Computed properties of Hf4VMoN4 (Cm)

Hf4VMoN4 was built from Hf2TiN2 (C2/m) by replacing 50% of the Ti by V in an ordered pattern, then replacing Ti by Mo.

Our DFT code relaxed the cell in r2SCAN, with our DFT code's soft PAW datasets, plane waves to 500 eV, Gaussian smearing of 0.1 eV. A copy was also relaxed with the hybrid HSE06 (our DFT code) and the machine-learned potential MACE-MPA-0.

Computing times, on virtual CPUs of a shared AMD EPYC server
Method | k-points | One run
r2SCAN (our DFT code) | 8×8×6 | 3 min on 1 CPU
r2SCAN (VASP) | 8×8×6 | not given
v2-sregTM (VASP) | 8×8×6 | not given
r2SCAN (our DFT code, second run) | 8×8×6 | 92 s on 1 CPU
HSE06 (our DFT code) | 8×8×6 | 2 min on 8 CPUs
MACE-MPA-0 | n/a | under 1 s on 1 CPU
PBEsol+DMFT (w2dynamics) | 8×8×6 | not given
One run is the wall time to compute the 10-atom cell from scratch, at fixed geometry with those k-points, plus any analysis of its bands, orbitals and charges, which differs between methods. DMFT's k-points and times are for primitive cells, which can have fewer atoms, and one run covers its bands and all the iterations of its loop.

HSE06 tends to make a metal's bands too wide and its moments too large, so a GGA is often nearer to measurement. The density of states is a broadened average over interpolated bands, and can be 20% or more from the value at the Fermi level itself.

The crystal is monoclinic, Cm (No. 8), with a = 9.895 Å, b = 4.539 Å, c = 6.218 Å, β = 114.5°. Its sites are N 2a (0.171, 0, 0.086), 2a (0.836, 0, 0.928), 2a (0.491, 0, 0.755), 2a (0.500, 0, 0.234); V 2a (0.364, 0, 0.406); Mo 2a (0.641, 0, 0.593); Hf 2a (0.026, 0, 0.275), 2a (0.974, 0, 0.725), 2a (0.319, 0, 0.890), 2a (0.679, 0, 0.108).

Formation energy (eV/atom): r2SCAN gives −1.434, HSE06 gives −1.365, MACE-MPA-0 gives −1.319
Volume per atom (Å³): r2SCAN gives 12.70, HSE06 gives 12.64, MACE-MPA-0 gives 12.81
Bulk modulus (GPa): MACE-MPA-0 gives 242
Density of states at E_F (states/eV per atom): r2SCAN gives 0.39, HSE06 gives 0.25

It has no band gap in r2SCAN, and the states at the Fermi level are mainly Hf d and V d. It has none in HSE06 either. Dynamical mean-field theory (PBEsol+DMFT in w2dynamics; U = 3.7 eV and J = 0.53 eV on Mo d; U = 5.8 eV and J = 0.64 eV on V d; a static U of 6 eV on N p) describes the paramagnet at 600 K. Such results depend on U and J, and some true Mott insulators stay metals. The paramagnet is a Fermi liquid. It has a mass enhancement of 1.2 and no large unscreened d moment.

At 0 K, MACE-MPA-0 finds no imaginary vibration in a supercell of 80 atoms.